Relaxed structures: TiNbGe2

Films of TiNbGe2 with (010) faces were cut to different thicknesses. Each has the bulk's composition, and bare surfaces. Indices refer to the conventional cell of the ordered crystal (Cmmm). The in-plane lattice was held at the bulk's, and all atoms relaxed.

TiNbGe2 (Cmmm), relaxed in PBEsol (VASP):
{"group": "Cmmm", "cell": {"a": 3.61, "b": 4.681, "c": 7.584}, "sites": [["Ge", "4l", 0, 0.5, 0.2429], ["Nb", "2d", 0, 0, 0.5], ["Ti", "2a", 0, 0, 0]]}

The (010) surface of TiNbGe2 (Cmmm), 4.7 Å film, relaxed in PBEsol (VASP):
8
Lattice="3.6098 0 0 0 7.584 0 0 0 15.3435" pbc="T T F"
Ge 0 1.854 6.511
Ge 0 5.73 6.511
Ti 1.805 0 6.633
Nb 1.805 3.792 6.647
Ti 0 0 8.71
Nb 0 3.792 8.697
Ge 1.805 1.854 8.832
Ge 1.805 5.73 8.832

The (010) surface of TiNbGe2 (Cmmm), 7.0 Å film, relaxed in PBEsol (VASP):
12
Lattice="3.6098 0 0 0 7.584 0 0 0 17.687" pbc="T T F"
Ge 0 1.864 6.476
Ge 0 5.72 6.476
Ti 1.805 0 6.603
Nb 1.805 3.792 6.587
Ti 0 0 8.843
Ge 1.805 1.861 8.843
Nb 0 3.792 8.843
Ge 1.805 5.723 8.843
Ti 1.805 0 11.084
Nb 1.805 3.792 11.1
Ge 0 1.864 11.211
Ge 0 5.72 11.211

The (010) surface of TiNbGe2 (Cmmm), 9.4 Å film, relaxed in PBEsol (VASP):
16
Lattice="3.6098 0 0 0 7.584 0 0 0 20.0305" pbc="T T F"
Ge 0 1.861 6.505
Ge 0 5.723 6.505
Ti 1.805 0 6.573
Nb 1.805 3.792 6.561
Nb 0 3.792 8.709
Ti 0 0 8.77
Ge 1.805 1.848 8.87
Ge 1.805 5.736 8.87
Ge 0 1.848 11.161
Ge 0 5.736 11.161
Ti 1.805 0 11.261
Nb 1.805 3.792 11.321
Ti 0 0 13.457
Ge 1.805 1.861 13.526
Nb 0 3.792 13.47
Ge 1.805 5.723 13.526
